Relaxed structures: PtAu5

In PtAu5, every Au atom was replaced by Li, Cu or Ag. Each began in the structure of PtAu5, and the atoms and the lattice relaxed within its symmetry.

PtAu5 (C2/m), relaxed in optPBE-vdW (VASP):
{"group": "C2/m", "cell": {"a": 9.676, "b": 3.006, "c": 8.092, "beta": 114.78}, "sites": [["Au", "2c", 0, 0, 0.5], ["Au", "4i", 0.1637, 0.5, 0.8363], ["Au", "4i", 0.1676, 0.5, 0.3291], ["Pt", "2a", 0, 0, 0]]}

PtLi5 (C2/m), relaxed in PBEsol (VASP):
{"group": "C2/m", "cell": {"a": 8.991, "b": 2.819, "c": 8.275, "beta": 114.5}, "sites": [["Li", "2c", 0, 0, 0.5], ["Li", "4i", 0.1538, 0.5, 0.2891], ["Li", "4i", 0.1649, 0.5, 0.8625], ["Pt", "2a", 0, 0, 0]]}

PtLi5 (C2/m), relaxed in optPBE-vdW (VASP):
{"group": "C2/m", "cell": {"a": 9.101, "b": 2.909, "c": 8.111, "beta": 114.12}, "sites": [["Li", "2c", 0, 0, 0.5], ["Li", "4i", 0.1559, 0.5, 0.2924], ["Li", "4i", 0.1627, 0.5, 0.8607], ["Pt", "2a", 0, 0, 0]]}

PtCu5 (C2/m), relaxed in r2SCAN (VASP):
{"group": "C2/m", "cell": {"a": 8.546, "b": 2.704, "c": 6.951, "beta": 113.74}, "sites": [["Cu", "2c", 0, 0, 0.5], ["Cu", "4i", 0.1667, 0.5, 0.8232], ["Cu", "4i", 0.1686, 0.5, 0.3425], ["Pt", "2a", 0, 0, 0]]}

PtCu5 (C2/m), relaxed in PBEsol (VASP):
{"group": "C2/m", "cell": {"a": 8.509, "b": 2.681, "c": 6.953, "beta": 113.88}, "sites": [["Cu", "2c", 0, 0, 0.5], ["Cu", "4i", 0.1668, 0.5, 0.824], ["Cu", "4i", 0.1686, 0.5, 0.342], ["Pt", "2a", 0, 0, 0]]}

PtCu5 (C2/m), relaxed in optPBE-vdW (VASP):
{"group": "C2/m", "cell": {"a": 8.679, "b": 2.743, "c": 7.113, "beta": 113.96}, "sites": [["Cu", "2c", 0, 0, 0.5], ["Cu", "4i", 0.1664, 0.5, 0.8243], ["Cu", "4i", 0.1689, 0.5, 0.3416], ["Pt", "2a", 0, 0, 0]]}

PtAg5 (C2/m), relaxed in optPBE-vdW (VASP):
{"group": "C2/m", "cell": {"a": 9.678, "b": 2.907, "c": 8.262, "beta": 115.31}, "sites": [["Ag", "2c", 0, 0, 0.5], ["Ag", "4i", 0.1641, 0.5, 0.8361], ["Ag", "4i", 0.1674, 0.5, 0.3292], ["Pt", "2a", 0, 0, 0]]}

PtLi5 (C2/m), held on the lattice of PtAu5, relaxed in r2SCAN (VASP):
{"group": "C2/m", "cell": {"a": 9.55, "b": 2.97, "c": 7.994, "beta": 114.83}, "sites": [["Li", "2c", 0, 0, 0.5], ["Li", "4i", 0.1531, 0.5, 0.8656], ["Li", "4i", 0.1572, 0.5, 0.2825], ["Pt", "2a", 0, 0, 0]]}

PtLi5 (C2/m), held on the lattice of PtAu5, relaxed in PBEsol (VASP):
{"group": "C2/m", "cell": {"a": 9.489, "b": 2.886, "c": 8.035, "beta": 115.08}, "sites": [["Li", "2c", 0, 0, 0.5], ["Li", "4i", 0.1551, 0.5, 0.8633], ["Li", "4i", 0.1585, 0.5, 0.288], ["Pt", "2a", 0, 0, 0]]}

PtLi5 (C2/m), held on the lattice of PtAu5, relaxed in optPBE-vdW (VASP):
{"group": "C2/m", "cell": {"a": 9.677, "b": 3.007, "c": 8.09, "beta": 114.78}, "sites": [["Li", "2c", 0, 0, 0.5], ["Li", "4i", 0.1509, 0.5, 0.8647], ["Li", "4i", 0.1595, 0.5, 0.2844], ["Pt", "2a", 0, 0, 0]]}
